Relaxed structures: La2Pd6In

In La2Pd6In, every La atom was replaced by Y, Pr, Sm or Gd. Each began in the structure of La2Pd6In, and the atoms and the lattice relaxed within its symmetry.

La2Pd6In (P-3m1), relaxed in SOGGA (VASP):
{"group": "P-3m1", "cell": {"a": 5.698, "c": 6.154}, "sites": [["In", "1a", 0, 0, 0], ["La", "2d", "1/3", "2/3", 0.2053], ["Pd", "6i", 0.1732, 0.3465, 0.675]]}

La2Pd6In (P-3m1), relaxed in HSE06 (our DFT code):
{"group": "P-3m1", "cell": {"a": 5.812, "c": 6.202}, "sites": [["In", "1a", 0, 0, 0], ["La", "2d", "1/3", "2/3", 0.214], ["Pd", "6i", 0.1732, 0.3464, 0.6791]]}

Y2Pd6In (P-3m1), relaxed in r2SCAN (our DFT code):
{"group": "P-3m1", "cell": {"a": 5.712, "c": 5.974}, "sites": [["In", "1a", 0, 0, 0], ["Pd", "6i", 0.1762, 0.3524, 0.6783], ["Y", "2d", "1/3", "2/3", 0.1842]]}

Y2Pd6In (P-3m1), relaxed in HSE06 (our DFT code):
{"group": "P-3m1", "cell": {"a": 5.744, "c": 5.94}, "sites": [["In", "1a", 0, 0, 0], ["Pd", "6i", 0.1763, 0.3525, 0.6803], ["Y", "2d", "1/3", "2/3", 0.1923]]}

Gd2Pd6In (P-3m1), spin-polarized, relaxed in SOGGA (VASP):
{"group": "P-3m1", "cell": {"a": 5.637, "c": 5.987}, "sites": [["Gd", "2d", "1/3", "2/3", 0.1877], ["In", "1a", 0, 0, 0], ["Pd", "6i", 0.1752, 0.3505, 0.6757]]}

Gd2Pd6In (P-3m1), spin-polarized, relaxed in r2SCAN (our DFT code):
{"group": "P-3m1", "cell": {"a": 5.725, "c": 6.019}, "sites": [["Gd", "2d", "1/3", "2/3", 0.1906], ["In", "1a", 0, 0, 0], ["Pd", "6i", 0.1757, 0.3514, 0.678]]}

Gd2Pd6In (P-3m1), spin-polarized, relaxed in HSE06 (our DFT code):
{"group": "P-3m1", "cell": {"a": 5.758, "c": 6.001}, "sites": [["Gd", "2d", "1/3", "2/3", 0.1986], ["In", "1a", 0, 0, 0], ["Pd", "6i", 0.1755, 0.351, 0.6798]]}
